Relaxed structures: Si2N2O

In Si2N2O, every Si atom was replaced by Ti, Zr or Hf. Each began in the structure of Si2N2O, and the atoms and the lattice relaxed within its symmetry.

Zr2N2O (I4/mmm), relaxed in PBE:
{"group": "I4/mmm", "cell": {"a": 4.027, "c": 11.076}, "sites": [["N", "4d", 0, 0.5, 0.25], ["O", "2b", 0, 0, 0.5], ["Zr", "4e", 0, 0, 0.3222]]}

Hf2N2O (Imm2), relaxed in PBE:
{"group": "Imm2", "cell": {"a": 3.534, "b": 10.655, "c": 5.438}, "sites": [["Hf", "4d", 0, 0.3169, 0.7564], ["N", "4d", 0, 0.2463, 0.1058], ["O", "2b", 0, 0.5, 0.775]]}
